Relaxed structures: CuNb2O6

In CuNb2O6, every Cu atom was replaced by Mn, Fe, Co or Ni. Each began in the structure of CuNb2O6, and the atoms and the lattice relaxed within its symmetry.

CuNb2O6 (P42/mnm), spin-polarized, unstable to distortion according to a learned potential, relaxed in HSE06:
{"group": "P4_2/mnm", "cell": {"a": 4.775, "c": 8.961}, "sites": [["Cu", "2a", 0, 0, 0], ["Nb", "4e", 0, 0, 0.3312], ["O", "4f", 0.1831, 0.8169, 0.5], ["O", "8j", 0.2013, 0.7987, 0.1725]]}

CuNb2O6 (P42/mnm), spin-polarized, unstable to distortion according to a learned potential, relaxed in PBEsol:
{"group": "P4_2/mnm", "cell": {"a": 4.743, "c": 9.004}, "sites": [["Cu", "2a", 0, 0, 0], ["Nb", "4e", 0, 0, 0.3321], ["O", "4f", 0.1897, 0.8103, 0.5], ["O", "8j", 0.2021, 0.7979, 0.1719]]}

CuNb2O6 (P42/mnm), spin-polarized, unstable to distortion according to a learned potential, relaxed in r2SCAN:
{"group": "P4_2/mnm", "cell": {"a": 4.77, "c": 8.995}, "sites": [["Cu", "2a", 0, 0, 0], ["Nb", "4e", 0, 0, 0.3322], ["O", "4f", 0.1864, 0.8136, 0.5], ["O", "8j", 0.2007, 0.7993, 0.1706]]}

CuNb2O6 (P42/mnm), spin-polarized, unstable to distortion according to a learned potential, relaxed in r2SCAN+rVV10:
{"group": "P4_2/mnm", "cell": {"a": 4.752, "c": 8.989}, "sites": [["Cu", "2a", 0, 0, 0], ["Nb", "4e", 0, 0, 0.3324], ["O", "4f", 0.1873, 0.8127, 0.5], ["O", "8j", 0.2006, 0.7994, 0.1701]]}

MnNb2O6 (P42/mnm), spin-polarized, unstable to distortion according to a learned potential, relaxed in HSE06:
{"group": "P4_2/mnm", "cell": {"a": 4.769, "c": 9.27}, "sites": [["Mn", "2a", 0, 0, 0], ["Nb", "4e", 0, 0, 0.3325], ["O", "4f", 0.1841, 0.8159, 0.5], ["O", "8j", 0.2072, 0.7928, 0.182]]}

MnNb2O6 (P42/mnm), spin-polarized, unstable to distortion according to a learned potential, relaxed in r2SCAN:
{"group": "P4_2/mnm", "cell": {"a": 4.76, "c": 9.289}, "sites": [["Mn", "2a", 0, 0, 0], ["Nb", "4e", 0, 0, 0.3332], ["O", "4f", 0.1879, 0.8121, 0.5], ["O", "8j", 0.2055, 0.7945, 0.1788]]}

MnNb2O6 (P42/mnm), spin-polarized, unstable to distortion according to a learned potential, relaxed in r2SCAN+rVV10:
{"group": "P4_2/mnm", "cell": {"a": 4.742, "c": 9.279}, "sites": [["Mn", "2a", 0, 0, 0], ["Nb", "4e", 0, 0, 0.3334], ["O", "4f", 0.1888, 0.8112, 0.5], ["O", "8j", 0.2052, 0.7948, 0.1782]]}

FeNb2O6 (P42/mnm), spin-polarized, unstable to distortion according to a learned potential, relaxed in PBEsol:
{"group": "P4_2/mnm", "cell": {"a": 4.763, "c": 8.966}, "sites": [["Fe", "2a", 0, 0, 0], ["Nb", "4e", 0, 0, 0.3302], ["O", "4f", 0.1935, 0.8065, 0.5], ["O", "8j", 0.2048, 0.7952, 0.1723]]}

FeNb2O6 (P42/mnm), spin-polarized, unstable to distortion according to a learned potential, relaxed in r2SCAN:
{"group": "P4_2/mnm", "cell": {"a": 4.778, "c": 9.071}, "sites": [["Fe", "2a", 0, 0, 0], ["Nb", "4e", 0, 0, 0.3296], ["O", "4f", 0.1914, 0.8086, 0.5], ["O", "8j", 0.2064, 0.7936, 0.176]]}

FeNb2O6 (P42/mnm), spin-polarized, unstable to distortion according to a learned potential, relaxed in r2SCAN+rVV10:
{"group": "P4_2/mnm", "cell": {"a": 4.763, "c": 9.057}, "sites": [["Fe", "2a", 0, 0, 0], ["Nb", "4e", 0, 0, 0.3298], ["O", "4f", 0.1923, 0.8077, 0.5], ["O", "8j", 0.2063, 0.7937, 0.1755]]}

CoNb2O6 (P42/mnm), spin-polarized, unstable to distortion according to a learned potential, relaxed in HSE06:
{"group": "P4_2/mnm", "cell": {"a": 4.747, "c": 9.093}, "sites": [["Co", "2a", 0, 0, 0], ["Nb", "4e", 0, 0, 0.3306], ["O", "4f", 0.1873, 0.8127, 0.5], ["O", "8j", 0.2047, 0.7953, 0.177]]}

CoNb2O6 (P42/mnm), spin-polarized, unstable to distortion according to a learned potential, relaxed in r2SCAN:
{"group": "P4_2/mnm", "cell": {"a": 4.749, "c": 9.089}, "sites": [["Co", "2a", 0, 0, 0], ["Nb", "4e", 0, 0, 0.3306], ["O", "4f", 0.1904, 0.8096, 0.5], ["O", "8j", 0.204, 0.796, 0.1743]]}

CoNb2O6 (P42/mnm), spin-polarized, unstable to distortion according to a learned potential, relaxed in r2SCAN+rVV10:
{"group": "P4_2/mnm", "cell": {"a": 4.733, "c": 9.077}, "sites": [["Co", "2a", 0, 0, 0], ["Nb", "4e", 0, 0, 0.3308], ["O", "4f", 0.1912, 0.8088, 0.5], ["O", "8j", 0.204, 0.796, 0.1738]]}

NiNb2O6 (P42/mnm), spin-polarized, unstable to distortion according to a learned potential, relaxed in r2SCAN+rVV10:
{"group": "P4_2/mnm", "cell": {"a": 4.712, "c": 9.057}, "sites": [["Nb", "4e", 0, 0, 0.3315], ["Ni", "2a", 0, 0, 0], ["O", "4f", 0.1921, 0.8079, 0.5], ["O", "8j", 0.202, 0.798, 0.1721]]}

MnNb2O6 (P42/mnm), held on the lattice of CuNb2O6, spin-polarized, relaxed in HSE06:
{"group": "P4_2/mnm", "cell": {"a": 4.776, "c": 8.957}, "sites": [["Mn", "2a", 0, 0, 0], ["Nb", "4e", 0, 0, 0.3311], ["O", "4f", 0.1858, 0.8142, 0.5], ["O", "8j", 0.2077, 0.7923, 0.1792]]}

MnNb2O6 (P42/mnm), held on the lattice of CuNb2O6, spin-polarized, relaxed in PBEsol:
{"group": "P4_2/mnm", "cell": {"a": 4.743, "c": 9.003}, "sites": [["Mn", "2a", 0, 0, 0], ["Nb", "4e", 0, 0, 0.3328], ["O", "4f", 0.1927, 0.8073, 0.5], ["O", "8j", 0.2046, 0.7954, 0.1741]]}

MnNb2O6 (P42/mnm), held on the lattice of CuNb2O6, spin-polarized, relaxed in r2SCAN:
{"group": "P4_2/mnm", "cell": {"a": 4.77, "c": 8.996}, "sites": [["Mn", "2a", 0, 0, 0], ["Nb", "4e", 0, 0, 0.3319], ["O", "4f", 0.1896, 0.8104, 0.5], ["O", "8j", 0.2062, 0.7938, 0.1762]]}

MnNb2O6 (P42/mnm), held on the lattice of CuNb2O6, spin-polarized, relaxed in r2SCAN+rVV10:
{"group": "P4_2/mnm", "cell": {"a": 4.752, "c": 8.989}, "sites": [["Mn", "2a", 0, 0, 0], ["Nb", "4e", 0, 0, 0.3321], ["O", "4f", 0.1907, 0.8093, 0.5], ["O", "8j", 0.2059, 0.7941, 0.1756]]}
